Relaxed structures: InAl6BN8

In InAl6BN8, every In atom was replaced by Sc, Ga or Y. Each began in the structure of InAl6BN8, and the atoms and the lattice relaxed within its symmetry.

InAl6BN8 (P3m1), unstable to distortion according to a learned potential, relaxed in HSE06:
{"group": "P3m1", "cell": {"a": 3.098, "c": 20.071}, "sites": [["Al", "1a", 0, 0, 0.1106], ["Al", "1a", 0, 0, 0.6389], ["Al", "1c", "2/3", "1/3", 0.2348], ["Al", "1c", "2/3", "1/3", 0.5145], ["Al", "1c", "2/3", "1/3", 0.7633], ["Al", "1c", "2/3", "1/3", 0.9858], ["B", "1a", 0, 0, 0.8833], ["In", "1a", 0, 0, 0.3764], ["N", "1a", 0, 0, 0.2043], ["N", "1a", 0, 0, 0.4844], ["N", "1a", 0, 0, 0.7326], ["N", "1a", 0, 0, 0.9578], ["N", "1c", "2/3", "1/3", 0.0797], ["N", "1c", "2/3", "1/3", 0.3274], ["N", "1c", "2/3", "1/3", 0.6083], ["N", "1c", "2/3", "1/3", 0.8579]]}

InAl6BN8 (P3m1), unstable to distortion according to a learned potential, relaxed in PBEsol:
{"group": "P3m1", "cell": {"a": 3.104, "c": 20.146}, "sites": [["Al", "1a", 0, 0, 0.1106], ["Al", "1a", 0, 0, 0.6389], ["Al", "1c", "2/3", "1/3", 0.2348], ["Al", "1c", "2/3", "1/3", 0.5144], ["Al", "1c", "2/3", "1/3", 0.7633], ["Al", "1c", "2/3", "1/3", 0.9859], ["B", "1a", 0, 0, 0.8831], ["In", "1a", 0, 0, 0.3769], ["N", "1a", 0, 0, 0.2043], ["N", "1a", 0, 0, 0.4845], ["N", "1a", 0, 0, 0.7326], ["N", "1a", 0, 0, 0.9576], ["N", "1c", "2/3", "1/3", 0.0796], ["N", "1c", "2/3", "1/3", 0.3273], ["N", "1c", "2/3", "1/3", 0.6082], ["N", "1c", "2/3", "1/3", 0.8579]]}

InAl6BN8 (P3m1), unstable to distortion according to a learned potential, relaxed in r2SCAN:
{"group": "P3m1", "cell": {"a": 3.102, "c": 20.124}, "sites": [["Al", "1a", 0, 0, 0.1106], ["Al", "1a", 0, 0, 0.639], ["Al", "1c", "2/3", "1/3", 0.2346], ["Al", "1c", "2/3", "1/3", 0.5147], ["Al", "1c", "2/3", "1/3", 0.7632], ["Al", "1c", "2/3", "1/3", 0.9859], ["B", "1a", 0, 0, 0.8835], ["In", "1a", 0, 0, 0.3766], ["N", "1a", 0, 0, 0.2041], ["N", "1a", 0, 0, 0.4848], ["N", "1a", 0, 0, 0.7326], ["N", "1a", 0, 0, 0.9579], ["N", "1c", "2/3", "1/3", 0.0796], ["N", "1c", "2/3", "1/3", 0.327], ["N", "1c", "2/3", "1/3", 0.6083], ["N", "1c", "2/3", "1/3", 0.8576]]}

ScAl6BN8 (P3m1), unstable to distortion according to a learned potential, relaxed in PBEsol:
{"group": "P3m1", "cell": {"a": 3.095, "c": 19.983}, "sites": [["Al", "1a", 0, 0, 0.1121], ["Al", "1a", 0, 0, 0.637], ["Al", "1c", "2/3", "1/3", 0.2373], ["Al", "1c", "2/3", "1/3", 0.5119], ["Al", "1c", "2/3", "1/3", 0.7623], ["Al", "1c", "2/3", "1/3", 0.9864], ["B", "1a", 0, 0, 0.8831], ["N", "1a", 0, 0, 0.2069], ["N", "1a", 0, 0, 0.4807], ["N", "1a", 0, 0, 0.7319], ["N", "1a", 0, 0, 0.9585], ["N", "1c", "2/3", "1/3", 0.0814], ["N", "1c", "2/3", "1/3", 0.3313], ["N", "1c", "2/3", "1/3", 0.6067], ["N", "1c", "2/3", "1/3", 0.8581], ["Sc", "1a", 0, 0, 0.3743]]}

GaAl6BN8 (P3m1), unstable to distortion according to a learned potential, relaxed in PBEsol:
{"group": "P3m1", "cell": {"a": 3.066, "c": 19.747}, "sites": [["Al", "1a", 0, 0, 0.1163], ["Al", "1a", 0, 0, 0.6328], ["Al", "1c", "2/3", "1/3", 0.2437], ["Al", "1c", "2/3", "1/3", 0.5052], ["Al", "1c", "2/3", "1/3", 0.7602], ["Al", "1c", "2/3", "1/3", 0.9885], ["B", "1a", 0, 0, 0.8826], ["Ga", "1a", 0, 0, 0.3752], ["N", "1a", 0, 0, 0.2121], ["N", "1a", 0, 0, 0.474], ["N", "1a", 0, 0, 0.7286], ["N", "1a", 0, 0, 0.959], ["N", "1c", "2/3", "1/3", 0.0844], ["N", "1c", "2/3", "1/3", 0.3394], ["N", "1c", "2/3", "1/3", 0.601], ["N", "1c", "2/3", "1/3", 0.857]]}

GaAl6BN8 (P3m1), unstable to distortion according to a learned potential, relaxed in r2SCAN:
{"group": "P3m1", "cell": {"a": 3.064, "c": 19.711}, "sites": [["Al", "1a", 0, 0, 0.1163], ["Al", "1a", 0, 0, 0.6327], ["Al", "1c", "2/3", "1/3", 0.2436], ["Al", "1c", "2/3", "1/3", 0.5052], ["Al", "1c", "2/3", "1/3", 0.76], ["Al", "1c", "2/3", "1/3", 0.9886], ["B", "1a", 0, 0, 0.883], ["Ga", "1a", 0, 0, 0.3751], ["N", "1a", 0, 0, 0.2121], ["N", "1a", 0, 0, 0.4741], ["N", "1a", 0, 0, 0.7285], ["N", "1a", 0, 0, 0.9594], ["N", "1c", "2/3", "1/3", 0.0845], ["N", "1c", "2/3", "1/3", 0.3392], ["N", "1c", "2/3", "1/3", 0.601], ["N", "1c", "2/3", "1/3", 0.8567]]}

YAl6BN8 (P3m1), unstable to distortion according to a learned potential, relaxed in PBEsol:
{"group": "P3m1", "cell": {"a": 3.121, "c": 20.303}, "sites": [["Al", "1a", 0, 0, 0.1073], ["Al", "1a", 0, 0, 0.6419], ["Al", "1c", "2/3", "1/3", 0.2299], ["Al", "1c", "2/3", "1/3", 0.5194], ["Al", "1c", "2/3", "1/3", 0.7647], ["Al", "1c", "2/3", "1/3", 0.9841], ["B", "1a", 0, 0, 0.8835], ["N", "1a", 0, 0, 0.2007], ["N", "1a", 0, 0, 0.4888], ["N", "1a", 0, 0, 0.7354], ["N", "1a", 0, 0, 0.9575], ["N", "1c", "2/3", "1/3", 0.0777], ["N", "1c", "2/3", "1/3", 0.3222], ["N", "1c", "2/3", "1/3", 0.6128], ["N", "1c", "2/3", "1/3", 0.8591], ["Y", "1a", 0, 0, 0.3749]]}

YAl6BN8 (P3m1), unstable to distortion according to a learned potential, relaxed in r2SCAN:
{"group": "P3m1", "cell": {"a": 3.121, "c": 20.304}, "sites": [["Al", "1a", 0, 0, 0.1071], ["Al", "1a", 0, 0, 0.6422], ["Al", "1c", "2/3", "1/3", 0.2295], ["Al", "1c", "2/3", "1/3", 0.5199], ["Al", "1c", "2/3", "1/3", 0.7648], ["Al", "1c", "2/3", "1/3", 0.9841], ["B", "1a", 0, 0, 0.884], ["N", "1a", 0, 0, 0.2003], ["N", "1a", 0, 0, 0.4894], ["N", "1a", 0, 0, 0.7355], ["N", "1a", 0, 0, 0.9578], ["N", "1c", "2/3", "1/3", 0.0775], ["N", "1c", "2/3", "1/3", 0.3216], ["N", "1c", "2/3", "1/3", 0.6131], ["N", "1c", "2/3", "1/3", 0.8589], ["Y", "1a", 0, 0, 0.3746]]}

GaAl6BN8 (P3m1), held on the lattice of InAl6BN8, relaxed in HSE06:
{"group": "P3m1", "cell": {"a": 3.098, "c": 20.071}, "sites": [["Al", "1a", 0, 0, 0.1163], ["Al", "1a", 0, 0, 0.633], ["Al", "1c", "2/3", "1/3", 0.2437], ["Al", "1c", "2/3", "1/3", 0.5054], ["Al", "1c", "2/3", "1/3", 0.7604], ["Al", "1c", "2/3", "1/3", 0.9885], ["B", "1a", 0, 0, 0.8833], ["Ga", "1a", 0, 0, 0.3749], ["N", "1a", 0, 0, 0.2118], ["N", "1a", 0, 0, 0.4739], ["N", "1a", 0, 0, 0.7286], ["N", "1a", 0, 0, 0.959], ["N", "1c", "2/3", "1/3", 0.0842], ["N", "1c", "2/3", "1/3", 0.3391], ["N", "1c", "2/3", "1/3", 0.601], ["N", "1c", "2/3", "1/3", 0.8569]]}

GaAl6BN8 (P3m1), held on the lattice of InAl6BN8, relaxed in PBEsol:
{"group": "P3m1", "cell": {"a": 3.104, "c": 20.146}, "sites": [["Al", "1a", 0, 0, 0.1164], ["Al", "1a", 0, 0, 0.6329], ["Al", "1c", "2/3", "1/3", 0.2439], ["Al", "1c", "2/3", "1/3", 0.5053], ["Al", "1c", "2/3", "1/3", 0.7604], ["Al", "1c", "2/3", "1/3", 0.9886], ["B", "1a", 0, 0, 0.8832], ["Ga", "1a", 0, 0, 0.3752], ["N", "1a", 0, 0, 0.2119], ["N", "1a", 0, 0, 0.4738], ["N", "1a", 0, 0, 0.7284], ["N", "1a", 0, 0, 0.9588], ["N", "1c", "2/3", "1/3", 0.0842], ["N", "1c", "2/3", "1/3", 0.3393], ["N", "1c", "2/3", "1/3", 0.6008], ["N", "1c", "2/3", "1/3", 0.8569]]}

GaAl6BN8 (P3m1), held on the lattice of InAl6BN8, relaxed in r2SCAN:
{"group": "P3m1", "cell": {"a": 3.102, "c": 20.124}, "sites": [["Al", "1a", 0, 0, 0.1165], ["Al", "1a", 0, 0, 0.6328], ["Al", "1c", "2/3", "1/3", 0.2438], ["Al", "1c", "2/3", "1/3", 0.5053], ["Al", "1c", "2/3", "1/3", 0.7602], ["Al", "1c", "2/3", "1/3", 0.9887], ["B", "1a", 0, 0, 0.8835], ["Ga", "1a", 0, 0, 0.3751], ["N", "1a", 0, 0, 0.2119], ["N", "1a", 0, 0, 0.4739], ["N", "1a", 0, 0, 0.7283], ["N", "1a", 0, 0, 0.9591], ["N", "1c", "2/3", "1/3", 0.0843], ["N", "1c", "2/3", "1/3", 0.3391], ["N", "1c", "2/3", "1/3", 0.6008], ["N", "1c", "2/3", "1/3", 0.8566]]}
